Relaxed structures: SiC3

Biaxial strain was applied to SiC3 in the (0001) plane. Positive strain is tensile. Indices refer to the conventional cell of the ordered crystal (R3m). On the cubic axes of the simpler crystal in which C and Si aren't told apart, (0001) is of the type {111}. The atoms and the rest of the lattice relaxed, so that the only stress is the imposed one.

SiC3 (R3m), -0.75% biaxial strain in the (0001) plane, relaxed in PBEsol (VASP):
{"group": "R3m", "cell": {"a": 2.799, "c": 14.054}, "sites": [["C", "3a", 0, 0, 0.366], ["C", "3a", 0, 0, 0.8872], ["C", "3a", 0, 0, 0.9961], ["Si", "3a", 0, 0, 0.5006]]}

SiC3 (R3m), +0.75% biaxial strain in the (0001) plane, relaxed in PBEsol (VASP):
{"group": "R3m", "cell": {"a": 2.842, "c": 14.01}, "sites": [["C", "3a", 0, 0, 0.3663], ["C", "3a", 0, 0, 0.8866], ["C", "3a", 0, 0, 0.996], ["Si", "3a", 0, 0, 0.5011]]}

SiC3 (R3m), +1.5% biaxial strain in the (0001) plane, relaxed in PBEsol (VASP):
{"group": "R3m", "cell": {"a": 2.863, "c": 13.989}, "sites": [["C", "3a", 0, 0, 0.3664], ["C", "3a", 0, 0, 0.8864], ["C", "3a", 0, 0, 0.9959], ["Si", "3a", 0, 0, 0.5013]]}

SiC3 (R3m), +1.5% biaxial strain in the (0001) plane, other dimensions held, relaxed in PBEsol (VASP):
{"group": "R3m", "cell": {"a": 2.863, "c": 14.032}, "sites": [["C", "3a", 0, 0, 0.3664], ["C", "3a", 0, 0, 0.8864], ["C", "3a", 0, 0, 0.9959], ["Si", "3a", 0, 0, 0.5013]]}
